Relaxed structures from a DFT study of Mg on As's site in As2Se3 (C2/m)

They can include metastable forms and reference structures, such as a clean host or a free molecule. Learned potentials proposed many of the starting structures, and made any amorphous part.

A periodic cell (As19MgSe30, charge -1), relaxed in r2SCAN+rVV10 with forces of up to 0.11 eV/Å left:
50
Lattice="-0.8078 0 9.4708 6.8407 -9.333 0.0162 6.8407 9.333 0.0162" pbc="T T T"
Se 5.054 -5.519 0.292
Se 4.945 -1.864 0.285
Se 11.963 0.001 0.316
Se 4.939 1.871 0.285
Se 5.051 5.527 0.292
As 9.507 -3.765 1.283
As 9.632 0 1.347
As 9.513 3.769 1.283
As 2.639 -1.785 1.48
As 2.642 1.789 1.482
Se 7.124 -3.666 2.683
Se 7.2 0.003 2.679
Se 7.125 3.668 2.683
Se 7.07 -7.458 2.909
Se 7.075 7.461 2.905
Se 3.611 0.002 3.017
Se 3.423 -3.726 3.21
Se 10.371 -1.877 3.237
Se 10.372 1.879 3.242
Se 3.423 3.732 3.207
As 7.995 -5.578 4.097
As 8.127 -1.854 4.075
As 8.126 1.856 4.077
As 7.994 5.58 4.096
Mg 1.443 0.002 4.385
As 4.819 -5.58 5.384
As 4.761 -1.844 5.367
As 11.578 0.005 5.368
As 4.757 1.85 5.363
As 4.823 5.588 5.388
Se 2.473 -1.833 6.195
Se 2.47 1.838 6.196
Se 9.45 -3.688 6.281
Se 9.448 3.693 6.285
Se 9.411 0.004 6.37
Se 5.809 -7.474 6.712
Se 5.749 -3.645 6.73
Se 5.731 0.005 6.73
Se 5.745 3.65 6.731
Se 5.814 7.481 6.712
As 3.277 -3.744 8.228
As 10.239 -1.866 8.19
As 3.23 -0.004 8.234
As 10.237 1.868 8.19
As 3.273 3.752 8.23
Se 7.811 -5.51 9.186
Se 7.912 -1.821 9.198
Se 0.948 -0.001 9.232
Se 7.912 1.826 9.198
Se 7.814 5.512 9.188

A periodic cell (As19MgSe30, charge +1), relaxed in r2SCAN+rVV10 with forces of up to 0.16 eV/Å left:
50
Lattice="-0.8078 0 9.4708 6.8407 -9.333 0.0162 6.8407 9.333 0.0162" pbc="T T T"
Se 5.127 -5.596 0.244
Se 5.028 -1.903 0.227
Se 11.937 -0.068 0.373
Se 4.899 1.788 0.441
Se 5.06 5.562 0.379
As 2.718 -1.948 1.006
As 9.531 -3.768 1.316
As 9.596 -0.077 1.336
As 2.425 1.814 1.378
As 9.59 3.754 1.359
Se 7.04 -3.569 2.552
Se 7.104 0.055 2.645
Se 6.847 -7.22 2.674
Se 7.229 3.816 2.752
Se 3.637 -3.723 3.23
Se 10.242 -1.926 3.245
Se 0.754 -1.359 3.208
Se 2.853 -0.195 3.242
Se 3.284 3.646 3.175
Se 10.328 1.843 3.302
As 7.832 -5.434 3.946
As 7.971 -1.797 4.027
As 8.046 1.915 4.053
As 8.376 5.683 4.36
Mg 0.876 0.796 4.786
As 4.806 -5.673 5.173
As 11.453 -0.136 5.321
As 4.851 -1.89 5.385
As 4.866 1.81 5.418
As 4.844 5.501 5.404
Se 2.597 -1.902 6.254
Se 9.473 3.662 6.254
Se 9.477 -3.79 6.366
Se 9.33 -0.078 6.382
Se 2.622 1.92 6.364
Se 5.851 -7.586 6.526
Se 5.82 -3.762 6.665
Se 5.865 3.619 6.716
Se 5.766 7.387 6.706
Se 5.793 -0.005 6.795
As 3.429 -3.85 8.005
As 10.204 -1.929 8.149
As 3.368 0.068 8.235
As 10.288 1.788 8.323
As 3.369 3.748 8.323
Se 7.856 -5.57 9.15
Se 0.976 -0.074 9.057
Se 7.902 5.457 9.067
Se 7.893 -1.869 9.194
Se 7.984 1.84 9.222

A periodic cell (As19MgSe30, charge -1), relaxed in r2SCAN+rVV10:
50
Lattice="-0.8078 0 9.4708 6.8407 -9.333 0.0162 6.8407 9.333 0.0162" pbc="T T T"
Se 5.021 -5.618 0.326
Se 5.053 -1.874 0.302
Se 5.054 1.872 0.299
Se 5.024 5.62 0.326
Se 11.831 0 0.356
As 9.535 -3.762 1.328
As 2.732 -1.809 1.268
As 9.512 0.001 1.281
As 2.732 1.811 1.266
As 9.532 3.763 1.33
Se 7.061 -3.77 2.714
Se 7.017 -0.001 2.703
Se 7.058 3.77 2.714
Se 7.101 -7.467 2.786
Se 7.099 7.467 2.787
Se 3.464 -3.773 3.239
Se 10.235 -1.858 3.195
Se 3.484 -0.002 3.218
Se 10.232 1.857 3.193
Se 3.466 3.771 3.239
As 8.086 -5.606 4.133
As 8 -1.878 4.056
As 1.245 -0.001 4.109
As 7.997 1.875 4.054
As 8.084 5.604 4.133
As 4.808 -5.602 5.408
As 4.796 -1.882 5.362
As 11.677 0.001 5.438
As 4.798 1.878 5.361
As 4.804 5.601 5.4
Se 9.437 -3.71 6.321
Se 2.596 -1.875 6.295
Se 9.446 0 6.302
Se 2.599 1.874 6.299
Se 9.438 3.708 6.322
Se 5.81 -3.726 6.743
Se 5.73 -0.002 6.731
Se 5.806 3.724 6.741
Se 5.796 -7.472 6.791
Se 5.793 7.471 6.785
Mg 3.392 -0.003 8.078
As 3.392 -3.711 8.226
As 10.171 -1.879 8.183
As 10.17 1.876 8.181
As 3.393 3.707 8.226
Se 7.882 -5.643 9.171
Se 7.845 -1.889 9.163
Se 7.844 1.884 9.163
Se 7.882 5.64 9.171
Se 1.005 0 9.263

A periodic cell (As19MgSe30, charge +1), relaxed in r2SCAN+rVV10:
50
Lattice="-0.8078 0 9.4708 6.8407 -9.333 0.0162 6.8407 9.333 0.0162" pbc="T T T"
Se 5.017 -5.52 0.311
Se 4.979 1.818 0.263
Se 5.108 5.586 0.325
Se 11.842 0.07 0.406
As 9.598 -3.666 1.27
As 2.476 -1.795 1.263
As 9.527 0.043 1.326
As 2.728 1.835 1.31
As 9.563 3.746 1.335
Se 7.136 -3.765 2.705
Se 7.015 -0.059 2.658
Se 7.064 3.706 2.724
Se 7.302 7.445 2.69
Se 7.134 -7.359 2.907
Se 3.511 -3.818 3.221
Se 10.268 -1.819 3.199
Se 3.524 0.044 3.187
Se 10.221 1.824 3.167
Se 3.608 3.795 3.405
As 8.018 -1.859 4.044
As 7.949 1.823 4.028
As 8.064 -5.527 4.223
As 1.387 0.125 4.206
As 8.164 5.516 4.166
As 4.565 2.248 5.051
As 4.723 -5.735 5.275
As 4.869 5.739 5.435
As 4.812 -2.005 5.5
As 11.754 0 5.484
Se 2.515 -1.935 6.19
Se 2.461 1.924 6.195
Se 9.338 3.629 6.248
Se 9.486 -3.623 6.362
Se 9.505 -0.019 6.383
Se 5.787 3.782 6.604
Se 5.739 -3.965 6.66
Se 5.807 -7.465 6.773
Se 5.894 7.532 6.862
Se 5.521 -0.654 7.429
Mg 3.032 0.09 7.987
As 3.342 -3.793 8.086
As 10.279 -1.838 8.191
As 10.16 1.838 8.186
As 3.42 3.772 8.269
Se 7.848 1.866 9.143
Se 7.917 -5.58 9.167
Se 7.952 -1.971 9.184
Se 7.845 5.657 9.162
Se 4.523 -1.795 9.344
Se 0.799 0.081 9.355

A periodic cell (As19MgSe30, charge +1), relaxed in r2SCAN+rVV10:
50
Lattice="-0.8078 0 9.4708 6.8407 -9.333 0.0162 6.8407 9.333 0.0162" pbc="T T T"
Se 5.003 -5.611 0.25
Se 5.009 5.65 0.252
Se 4.85 -1.812 0.397
Se 4.844 1.885 0.383
As 9.4 -3.608 1.119
As 9.158 0.035 1.064
As 9.397 3.672 1.092
As 2.577 -1.918 1.516
As 2.574 1.989 1.499
Se 7.287 0.033 2.679
Se 7.102 -3.655 2.826
Se 7.077 3.712 2.808
Se 6.991 -7.4 2.916
Se 6.998 7.441 2.907
Se 3.404 -3.694 3.245
Se 3.325 0.021 3.208
Se 3.4 3.74 3.231
Se 10.406 -1.873 3.282
Se 10.395 1.962 3.296
As 8.056 -5.529 4.227
As 8.188 -1.903 4.215
As 1.129 0.029 4.222
As 8.139 1.946 4.176
As 8.05 5.578 4.214
As 11.237 0.071 4.747
As 4.786 -5.409 5.314
As 4.787 5.471 5.305
As 4.764 -1.821 5.434
As 4.747 1.866 5.428
Se 9.391 0.024 6.176
Se 9.445 -3.66 6.291
Se 2.526 -1.831 6.334
Se 2.508 1.87 6.323
Se 9.449 3.723 6.324
Se 5.727 -7.277 6.613
Se 5.774 7.286 6.629
Se 5.738 -3.6 6.823
Se 5.698 0.027 6.82
Se 5.72 3.647 6.808
As 10.57 1.926 7.939
As 10.641 -1.856 7.961
Mg 3.322 0.028 8.077
As 3.355 -3.629 8.276
As 3.342 3.702 8.27
Se 7.645 -1.8 9.129
Se 7.628 1.868 9.111
Se 7.767 -5.496 9.216
Se 7.775 5.548 9.201
Se 0.632 0.011 9.389
Se 11.983 0.013 9.359

A periodic cell (As39MgSe60, charge -1), relaxed in r2SCAN+rVV10:
100
Lattice="-13.6814 0 -0.0324 -6.0329 9.333 -9.487 -6.0329 -9.333 -9.487" pbc="T T T"
Se -13.891 0.002 -18.664
As -16.22 0.005 -17.7
Se -18.692 0.002 -16.257
Se -11.829 -1.86 -16.208
Se -11.831 1.863 -16.209
Se -15.439 -1.86 -15.822
Se -22.261 0 -15.834
Se -15.44 1.863 -15.823
As -10.82 -3.743 -14.85
As -17.675 -1.871 -14.903
As -17.675 1.874 -14.902
As -10.823 3.745 -14.85
As -10.803 0.002 -14.833
As -20.934 -1.878 -13.665
As -20.931 1.876 -13.667
As -14.114 -3.736 -13.62
As -14.086 -0.001 -13.591
As -14.111 3.734 -13.619
Se -9.494 -5.616 -12.689
Se -16.339 -3.723 -12.663
Se -9.46 -1.863 -12.688
Se -16.331 0.001 -12.679
Se -9.456 1.864 -12.688
Se -16.336 3.722 -12.663
Se -9.493 5.615 -12.688
Se -19.913 -3.732 -12.272
Se -19.956 0 -12.288
Se -19.912 3.731 -12.275
Se -13.089 -5.594 -12.249
Se -13.084 -1.864 -12.23
Se -13.083 1.863 -12.23
Se -13.087 5.592 -12.248
Mg -8.654 -0.001 -10.892
As -8.727 -7.451 -10.805
As -15.554 -5.597 -10.815
As -8.671 -3.696 -10.771
As -15.551 -1.866 -10.817
As -15.549 1.862 -10.815
As -8.672 3.691 -10.77
As -15.553 5.589 -10.815
As -8.726 7.444 -10.805
Se -17.897 -1.868 -9.854
Se -17.895 1.867 -9.853
Se -11.06 -7.452 -9.825
Se -17.891 -5.603 -9.843
Se -11.035 -3.706 -9.834
Se -11.088 0 -9.769
Se -11.032 3.706 -9.835
Se -17.89 5.601 -9.843
Se -11.058 7.451 -9.824
Se -14.689 -7.464 -9.179
Se -7.841 -5.606 -9.173
Se -14.694 -3.731 -9.176
Se -7.842 -1.892 -9.189
Se -14.706 0 -9.159
Se -7.839 1.891 -9.188
Se -14.69 3.732 -9.175
Se -7.842 5.608 -9.171
Se -14.688 7.464 -9.178
As -17.029 -7.458 -8.203
As -10.174 -5.564 -8.182
As -17.037 -3.716 -8.207
As -10.17 -1.802 -8.249
As -17.037 0.001 -8.208
As -10.17 1.805 -8.249
As -17.036 3.723 -8.207
As -10.174 5.574 -8.179
As -17.028 7.465 -8.202
Se -12.647 -5.589 -6.774
Se -12.648 5.59 -6.774
Se -5.809 -3.74 -6.74
Se -12.652 -1.87 -6.748
Se -5.828 0.002 -6.733
Se -12.65 1.873 -6.749
Se -5.806 3.739 -6.74
Se -16.247 -1.864 -6.356
Se -16.245 1.862 -6.356
Se -16.24 -5.591 -6.348
Se -9.398 -3.755 -6.283
Se -9.383 0 -6.328
Se -9.396 3.756 -6.281
Se -16.237 5.592 -6.346
As -11.635 -3.727 -5.388
As -4.799 -1.864 -5.375
As -11.632 0.002 -5.415
As -4.795 1.867 -5.371
As -11.633 3.73 -5.387
As -14.906 -3.732 -4.138
As -8.07 -1.873 -4.126
As -14.906 -0.003 -4.134
As -8.071 1.869 -4.127
As -14.906 3.731 -4.138
Se -10.302 -1.868 -3.187
Se -3.465 -0.001 -3.191
Se -10.302 1.866 -3.187
Se -13.9 -1.866 -2.763
Se -7.059 -0.001 -2.752
Se -13.902 1.862 -2.763
As -9.52 -0.004 -1.325
Se -11.859 -0.001 -0.348

A periodic cell (As19MgSe30, charge +1), relaxed in HSE06:
50
Lattice="-0.8078 0 9.4708 6.8407 -9.333 0.0162 6.8407 9.333 0.0162" pbc="T T T"
Se 4.954 1.811 0.234
Se 4.978 -5.507 0.314
Se 5.084 5.576 0.301
Se 11.818 0.079 0.384
As 9.606 -3.656 1.256
As 2.509 -1.8 1.288
As 9.539 0.057 1.329
As 2.739 1.818 1.318
As 9.568 3.753 1.347
Se 7.165 -3.754 2.725
Se 7.039 -0.052 2.672
Se 7.363 7.441 2.698
Se 7.058 3.694 2.755
Se 7.171 -7.35 2.946
Se 10.219 1.82 3.141
Se 3.491 -3.842 3.224
Se 10.271 -1.803 3.175
Se 3.547 0.076 3.2
Se 3.59 3.83 3.415
As 8.043 -1.851 4.034
As 7.968 1.82 4.027
As 8.082 -5.503 4.232
As 1.437 0.172 4.237
As 8.152 5.501 4.158
As 4.564 2.29 5.041
As 4.709 -5.767 5.295
As 4.854 5.767 5.441
As 4.79 -2.057 5.494
As 11.734 -0.005 5.497
Se 2.514 -1.952 6.18
Se 2.471 1.922 6.176
Se 9.33 3.603 6.229
Se 9.479 -3.598 6.353
Se 9.493 -0.013 6.398
Se 5.773 3.82 6.574
Se 5.708 -3.999 6.657
Se 5.797 -7.482 6.758
Se 5.867 7.542 6.857
Se 5.519 -0.702 7.391
Mg 3.034 0.068 7.964
As 3.328 -3.799 8.093
As 10.238 -1.843 8.167
As 10.134 1.823 8.195
As 3.401 3.77 8.289
Se 7.865 1.869 9.146
Se 7.935 -5.585 9.188
Se 7.953 -1.977 9.189
Se 7.866 5.689 9.198
Se 4.518 -1.811 9.293
Se 0.825 0.071 9.393

A periodic cell (As19MgSe30, charge -1), relaxed in HSE06:
50
Lattice="-0.8078 0 9.4708 6.8407 -9.333 0.0162 6.8407 9.333 0.0162" pbc="T T T"
Se 4.992 -5.615 0.308
Se 5.032 -1.897 0.299
Se 11.8 0.001 0.343
Se 5.033 1.899 0.297
Se 4.994 5.616 0.307
As 9.556 -3.748 1.343
As 2.746 -1.815 1.278
As 9.524 0.002 1.284
As 2.746 1.816 1.277
As 9.554 3.749 1.344
Se 7.081 -3.758 2.727
Se 7.035 -0.001 2.729
Se 7.079 3.757 2.726
Se 7.125 -7.464 2.801
Se 7.123 7.463 2.803
Se 3.463 -3.792 3.246
Se 10.246 -1.851 3.193
Se 3.494 -0.002 3.219
Se 10.245 1.849 3.191
Se 3.465 3.788 3.246
As 8.019 -1.874 4.05
As 8.017 1.872 4.048
As 8.089 -5.596 4.13
As 1.269 -0.001 4.103
As 8.088 5.594 4.131
As 4.786 -1.891 5.344
As 4.788 1.889 5.345
As 4.788 -5.606 5.407
As 4.786 5.606 5.403
As 11.664 -0.001 5.454
Se 9.425 -3.698 6.322
Se 2.593 -1.886 6.271
Se 9.44 0 6.313
Se 2.594 1.885 6.273
Se 9.426 3.698 6.324
Se 5.785 -3.733 6.719
Se 5.703 -0.002 6.696
Se 5.783 3.731 6.718
Se 5.78 -7.471 6.771
Se 5.779 7.47 6.769
Mg 3.378 -0.001 8.065
As 3.378 -3.705 8.223
As 10.156 -1.878 8.177
As 10.155 1.876 8.175
As 3.379 3.701 8.22
Se 7.909 -5.643 9.203
Se 7.874 -1.891 9.179
Se 7.873 1.886 9.179
Se 7.909 5.639 9.203
Se 1.022 -0.002 9.297

A periodic cell (As19MgSe30, net moment 1 μB), relaxed in HSE06:
50
Lattice="-0.8078 0 9.4708 6.8407 -9.333 0.0162 6.8407 9.333 0.0162" pbc="T T T"
Se 4.989 -5.615 0.298
Se 5.036 -1.894 0.283
Se 11.803 -0.001 0.337
Se 5.035 1.895 0.284
Se 4.987 5.613 0.303
As 9.547 -3.747 1.336
As 2.749 -1.814 1.285
As 9.51 -0.004 1.274
As 2.746 1.808 1.283
As 9.546 3.745 1.336
Se 7.056 -3.777 2.696
Se 7 -0.002 2.684
Se 7.058 3.771 2.697
Se 7.118 -7.459 2.782
Se 7.119 7.453 2.781
Se 3.458 -3.789 3.235
Se 10.214 -1.857 3.173
Se 3.475 -0.002 3.221
Se 10.214 1.849 3.171
Se 3.451 3.789 3.227
As 7.973 -1.882 4.006
As 7.974 1.875 4.009
As 8.079 -5.589 4.108
As 1.239 -0.004 4.081
As 8.084 5.585 4.107
As 4.809 -5.605 5.422
As 4.811 -1.892 5.381
As 4.818 1.892 5.385
As 4.812 5.601 5.425
As 11.705 0 5.463
Se 9.447 -3.697 6.329
Se 2.608 -1.884 6.285
Se 9.465 -0.005 6.293
Se 2.611 1.883 6.283
Se 9.445 3.696 6.328
Se 5.721 -0.001 6.732
Se 5.791 -7.466 6.793
Se 5.792 -3.741 6.75
Se 5.799 3.739 6.754
Se 5.788 7.463 6.792
Mg 3.381 0 8.067
As 3.368 -3.705 8.215
As 10.158 -1.877 8.168
As 10.163 1.872 8.167
As 3.367 3.702 8.215
Se 7.906 -5.654 9.2
Se 7.864 -1.9 9.167
Se 7.867 1.897 9.174
Se 7.905 5.648 9.2
Se 1.016 -0.006 9.312

A periodic cell (As19MgSe30, charge +1), relaxed in DD-RSH-CAM:
50
Lattice="-0.8078 0 9.4708 6.8407 -9.333 0.0162 6.8407 9.333 0.0162" pbc="T T T"
Se 4.962 1.81 0.241
Se 4.992 -5.512 0.301
Se 5.092 5.583 0.299
Se 11.831 0.068 0.379
As 9.605 -3.66 1.267
As 2.52 -1.795 1.291
As 9.536 0.048 1.333
As 2.732 1.833 1.318
As 9.564 3.752 1.343
Se 7.167 -3.764 2.718
Se 7.042 -0.054 2.671
Se 7.361 7.449 2.688
Se 7.073 3.699 2.753
Se 7.164 -7.35 2.935
Se 3.514 -3.836 3.236
Se 10.28 -1.812 3.19
Se 3.549 0.071 3.203
Se 10.231 1.829 3.156
Se 3.597 3.82 3.41
As 8.043 -1.858 4.044
As 7.977 1.82 4.038
As 8.086 -5.513 4.235
As 1.423 0.146 4.226
As 8.166 5.515 4.165
As 4.558 2.26 5.038
As 4.706 -5.753 5.269
As 4.847 5.753 5.431
As 4.78 -2.038 5.492
As 11.734 -0.005 5.48
Se 2.495 -1.948 6.18
Se 2.461 1.932 6.176
Se 9.327 3.618 6.231
Se 9.471 -3.616 6.355
Se 9.492 -0.016 6.385
Se 5.762 3.801 6.577
Se 5.702 -3.985 6.655
Se 5.786 -7.471 6.754
Se 5.864 7.535 6.861
Se 5.504 -0.702 7.415
Mg 3.025 0.079 7.972
As 3.334 -3.797 8.085
As 10.256 -1.841 8.172
As 10.147 1.828 8.188
As 3.407 3.769 8.274
Se 7.925 -5.576 9.188
Se 7.951 -1.967 9.197
Se 7.861 1.869 9.159
Se 7.866 5.691 9.196
Se 4.508 -1.808 9.299
Se 0.818 0.068 9.394

A periodic cell (As19MgSe30, charge -1), relaxed in DD-RSH-CAM:
50
Lattice="-0.8078 0 9.4708 6.8407 -9.333 0.0162 6.8407 9.333 0.0162" pbc="T T T"
Se 4.998 -5.616 0.305
Se 5.039 -1.896 0.297
Se 11.803 0.001 0.339
Se 5.04 1.898 0.295
Se 5 5.617 0.303
As 9.55 -3.746 1.343
As 2.744 -1.818 1.283
As 9.518 0.002 1.289
As 2.744 1.819 1.281
As 9.548 3.747 1.344
Se 7.085 -3.76 2.725
Se 7.039 -0.001 2.728
Se 7.083 3.759 2.724
Se 7.131 -7.464 2.802
Se 7.129 7.463 2.803
Se 3.473 -3.788 3.249
Se 10.253 -1.851 3.2
Se 3.504 -0.002 3.225
Se 10.252 1.849 3.198
Se 3.475 3.784 3.25
As 8.094 -5.598 4.143
As 8.02 -1.875 4.059
As 1.273 -0.001 4.114
As 8.019 1.873 4.057
As 8.093 5.596 4.143
As 4.781 -1.889 5.334
As 4.782 1.887 5.334
As 4.784 -5.603 5.396
As 11.662 -0.001 5.444
As 4.781 5.603 5.391
Se 9.415 -3.701 6.317
Se 2.583 -1.882 6.269
Se 9.433 0 6.307
Se 2.584 1.88 6.27
Se 9.417 3.701 6.319
Se 5.78 -3.731 6.72
Se 5.698 -0.002 6.694
Se 5.778 3.73 6.718
Se 5.773 -7.469 6.771
Se 5.774 7.468 6.768
Mg 3.379 -0.001 8.069
As 3.384 -3.707 8.219
As 10.161 -1.877 8.174
As 10.16 1.874 8.173
As 3.384 3.703 8.216
Se 7.904 -5.643 9.206
Se 7.868 -1.89 9.182
Se 7.866 1.885 9.182
Se 7.904 5.639 9.205
Se 1.02 -0.002 9.296

A periodic cell (As19MgSe30, net moment 1 μB), relaxed in DD-RSH-CAM:
50
Lattice="-0.8078 0 9.4708 6.8407 -9.333 0.0162 6.8407 9.333 0.0162" pbc="T T T"
Se 4.997 -5.617 0.293
Se 5.044 -1.894 0.28
Se 11.809 -0.001 0.332
Se 5.043 1.894 0.281
Se 4.996 5.615 0.299
As 9.543 -3.745 1.335
As 2.749 -1.817 1.29
As 9.505 -0.004 1.278
As 2.746 1.811 1.288
As 9.542 3.743 1.334
Se 7.064 -3.779 2.692
Se 7.005 -0.002 2.68
Se 7.067 3.773 2.693
Se 7.123 -7.461 2.781
Se 7.125 7.455 2.779
Se 3.467 -3.786 3.239
Se 10.219 -1.858 3.181
Se 3.485 -0.002 3.229
Se 10.22 1.851 3.18
Se 3.461 3.786 3.231
As 7.972 -1.882 4.017
As 7.973 1.875 4.02
As 8.083 -5.594 4.12
As 1.243 -0.004 4.096
As 8.088 5.59 4.12
As 4.804 -5.603 5.41
As 4.805 -1.888 5.369
As 4.812 1.887 5.373
As 4.806 5.598 5.413
As 11.705 0 5.451
Se 9.437 -3.702 6.324
Se 2.598 -1.881 6.283
Se 9.46 -0.005 6.286
Se 2.602 1.88 6.282
Se 9.436 3.7 6.323
Se 5.718 -0.001 6.732
Se 5.786 -7.465 6.794
Se 5.784 -3.738 6.751
Se 5.791 3.736 6.755
Se 5.783 7.463 6.793
Mg 3.382 0 8.072
As 3.372 -3.709 8.212
As 10.163 -1.875 8.166
As 10.167 1.871 8.165
As 3.371 3.706 8.212
Se 7.9 -5.654 9.203
Se 7.855 -1.898 9.17
Se 7.859 1.894 9.176
Se 7.899 5.648 9.204
Se 1.016 -0.006 9.311
